Trigonal Ga7PAs2Sb4 from first principles

The starting structure is that of GaSb (F-43m), with 2/7 of the Sb replaced by As and 1/7 of the Sb replaced by P in one ordered arrangement.

Structure relaxed by r2SCAN in the program VASP. Relaxed separately: PBEsol (VASP) and the machine-learned potential PET-OMAD-S.

Computing times, on virtual CPUs of a shared Intel Xeon server
Method | k-points | One run
r2SCAN (VASP) | 6×6×6 | 2.7 min on 12 CPUs
PBEsol (VASP) | 6×6×6 | 2.9 min on 6 CPUs
MS1 (VASP) | 6×6×6 | 6.8 min on 4 CPUs
HSE06 (VASP) | 4×4×4 | 48 min on 16 CPUs
PET-OMAD-S | n/a | under 1 s on 1 CPU
One run is the wall time to compute the 14-atom cell from scratch, at fixed geometry with those k-points, plus any analysis of its bands, orbitals and charges, which differs between methods.

The formation energy's elemental references include orthorhombic P.

The crystal is trigonal (R3m). Its primitive cell in fractional coordinates:
a, b, c = 4.184, 4.184, 24.014 Å; α, β, γ = 95°, 95°, 60°
P 0.8912 0.8912 0.6736
Ga 0.0014 0.0014 0.0041
Ga 0.2844 0.2844 0.8531
Ga 0.5671 0.5671 0.7013
Ga 0.8583 0.8583 0.5748
Ga 0.1413 0.1413 0.4238
Ga 0.4297 0.4297 0.289
Ga 0.7183 0.7183 0.1548
As 0.464 0.464 0.392
As 0.7525 0.7525 0.2574
Sb 0.3213 0.3213 0.9638
Sb 0.6043 0.6043 0.813
Sb 0.1782 0.1782 0.5347
Sb 0.0382 0.0382 0.1145

Property | Method and value
Formation energy (eV/atom) | r2SCAN gives −0.278, PBEsol gives −0.163, PET-OMAD-S gives −0.175
Volume per atom (Å³) | r2SCAN gives 25.88, PBEsol gives 25.66, PET-OMAD-S gives 25.56
Bulk modulus (GPa) | PET-OMAD-S gives 55

It has no band gap in r2SCAN.

At 0 K, PET-OMAD-S finds no imaginary vibration in a supercell of 56 atoms.